Relaxed structures: TiTaWAl

The outermost plane of Al on both faces of a (110) film of TiTaWAl was replaced by Cu, Ga or Ag. The film has 20 atoms in its cell. They relaxed, at the in-plane lattice that an earlier step gave it.

A (110) film of TiTaWAl, about 12 Å thick, relaxed in PBEsol:
20
Lattice="6.0674 0 0 0 4.6121 0 0 0 22.2243" pbc="T T F"
Al 1.553 0 6.289
W 4.583 0 6.568
Ta 3.158 2.306 6.594
Ti 6.028 2.306 6.578
Ti 0.018 0 8.775
Ta 3.127 0 8.761
Al 1.538 2.306 8.83
W 4.622 2.306 8.823
Al 1.548 0 11.112
W 4.621 0 11.112
Ta 3.15 2.306 11.112
Ti 6.064 2.306 11.112
Ti 0.018 0 13.449
Al 1.538 2.306 13.395
W 4.622 2.306 13.401
Ta 3.127 0 13.463
Ta 3.158 2.306 15.63
Ti 6.028 2.306 15.646
W 4.583 0 15.656
Al 1.553 0 15.936

A (110) film of TiTaWAl, about 12 Å thick, relaxed in r2SCAN:
20
Lattice="6.0674 0 0 0 4.6121 0 0 0 22.2243" pbc="T T F"
Al 1.553 0 6.24
W 4.574 0 6.513
Ta 3.143 2.306 6.544
Ti 6.037 2.306 6.527
Ta 3.127 0 8.732
Ti 0.022 0 8.751
Al 1.544 2.306 8.81
W 4.618 2.306 8.797
Al 1.556 0 11.112
W 4.619 0 11.112
Ti 0.005 2.306 11.112
Ta 3.15 2.306 11.112
Al 1.544 2.306 13.415
W 4.618 2.306 13.428
Ti 0.022 0 13.473
Ta 3.127 0 13.492
W 4.574 0 15.711
Ta 3.143 2.306 15.681
Ti 6.037 2.306 15.697
Al 1.553 0 15.984

A (110) film of TiTaWAl, about 12 Å thick, with Cu for the outermost Al, relaxed in PBEsol:
20
Lattice="6.0674 0 0 0 4.6121 0 0 0 22.6471" pbc="T T F"
W 4.621 0 6.828
Ta 3.204 2.306 6.788
Ti 6.025 2.306 6.78
Cu 1.529 0 6.885
Ti 0.011 0 8.991
Ta 3.118 0 8.961
Al 1.531 2.306 9.02
W 4.607 2.306 9.031
Al 1.543 0 11.324
W 4.609 0 11.324
Ta 3.132 2.306 11.324
Ti 6.059 2.306 11.324
Al 1.531 2.306 13.627
W 4.607 2.306 13.616
Ti 0.011 0 13.656
Ta 3.118 0 13.687
Cu 1.529 0 15.762
W 4.621 0 15.82
Ta 3.204 2.306 15.859
Ti 6.025 2.306 15.867

A (110) film of TiTaWAl, about 12 Å thick, with Cu for the outermost Al, relaxed in r2SCAN:
20
Lattice="6.0674 0 0 0 4.6121 0 0 0 22.6471" pbc="T T F"
Ta 3.199 2.306 6.737
Ti 6.029 2.306 6.729
Cu 1.53 0 6.845
W 4.618 0 6.778
Ta 3.118 0 8.934
Ti 0.013 0 8.969
Al 1.536 2.306 8.994
W 4.602 2.306 9.005
Al 1.548 0 11.324
W 4.605 0 11.324
Ti -0.001 2.306 11.324
Ta 3.129 2.306 11.324
W 4.602 2.306 13.643
Ti 0.013 0 13.678
Ta 3.118 0 13.713
Al 1.536 2.306 13.653
Cu 1.53 0 15.802
W 4.618 0 15.869
Ta 3.199 2.306 15.91
Ti 6.029 2.306 15.918

A (110) film of TiTaWAl, about 12 Å thick, with Ga for the outermost Al, relaxed in PBEsol:
20
Lattice="6.0674 0 0 0 4.6121 0 0 0 22.6471" pbc="T T F"
Ga 1.539 0 6.504
W 4.581 0 6.775
Ta 3.139 2.306 6.814
Ti 6.046 2.306 6.789
Ti 0.02 0 8.982
Ta 3.13 0 8.968
W 4.626 2.306 9.029
Al 1.539 2.306 9.059
Al 1.551 0 11.324
W 4.624 0 11.324
Ta 3.157 2.306 11.324
Ti 6.063 2.306 11.324
Al 1.539 2.306 13.588
W 4.626 2.306 13.618
Ti 0.02 0 13.665
Ta 3.13 0 13.679
Ta 3.139 2.306 15.833
W 4.581 0 15.872
Ti 6.046 2.306 15.858
Ga 1.539 0 16.143

A (110) film of TiTaWAl, about 12 Å thick, with Ga for the outermost Al, relaxed in r2SCAN:
20
Lattice="6.0674 0 0 0 4.6121 0 0 0 22.6471" pbc="T T F"
Ga 1.539 0 6.445
W 4.57 0 6.719
Ti 6.051 2.306 6.736
Ta 3.125 2.306 6.765
Ta 3.131 0 8.938
Ti 0.025 0 8.957
Al 1.546 2.306 9.04
W 4.623 2.306 9.002
Al 1.559 0 11.324
W 4.624 0 11.324
Ti 0.006 2.306 11.324
Ta 3.159 2.306 11.324
Al 1.546 2.306 13.607
W 4.623 2.306 13.645
Ti 0.025 0 13.69
Ta 3.131 0 13.709
W 4.57 0 15.928
Ta 3.125 2.306 15.882
Ti 6.051 2.306 15.911
Ga 1.539 0 16.202

A (110) film of TiTaWAl, about 12 Å thick, with Ag for the outermost Al, relaxed in PBEsol:
20
Lattice="6.0674 0 0 0 4.6121 0 0 0 22.6471" pbc="T T F"
Ag 1.524 0 6.651
W 4.616 0 6.819
Ta 3.234 2.306 6.766
Ti 5.986 2.306 6.755
Ti 0.01 0 8.994
Ta 3.124 0 8.962
Al 1.535 2.306 9.011
W 4.611 2.306 9.031
Al 1.547 0 11.324
W 4.612 0 11.324
Ta 3.138 2.306 11.324
Ti 6.061 2.306 11.324
Al 1.535 2.306 13.636
W 4.611 2.306 13.616
Ti 0.01 0 13.653
Ta 3.124 0 13.685
W 4.616 0 15.828
Ta 3.234 2.306 15.881
Ti 5.986 2.306 15.892
Ag 1.524 0 15.996

A (110) film of TiTaWAl, about 12 Å thick, with Ag for the outermost Al, relaxed in r2SCAN:
20
Lattice="6.0674 0 0 0 4.6121 0 0 0 22.6471" pbc="T T F"
Ag 1.522 0 6.585
Ta 3.232 2.306 6.716
Ti 5.988 2.306 6.704
W 4.612 0 6.772
Ta 3.122 0 8.931
Ti 0.014 0 8.968
Al 1.54 2.306 8.989
W 4.607 2.306 9.005
Al 1.553 0 11.324
W 4.608 0 11.324
Ti 0.001 2.306 11.324
Ta 3.136 2.306 11.324
W 4.607 2.306 13.642
Ti 0.014 0 13.679
Ta 3.122 0 13.716
Al 1.54 2.306 13.659
W 4.612 0 15.875
Ta 3.232 2.306 15.931
Ti 5.988 2.306 15.943
Ag 1.522 0 16.062
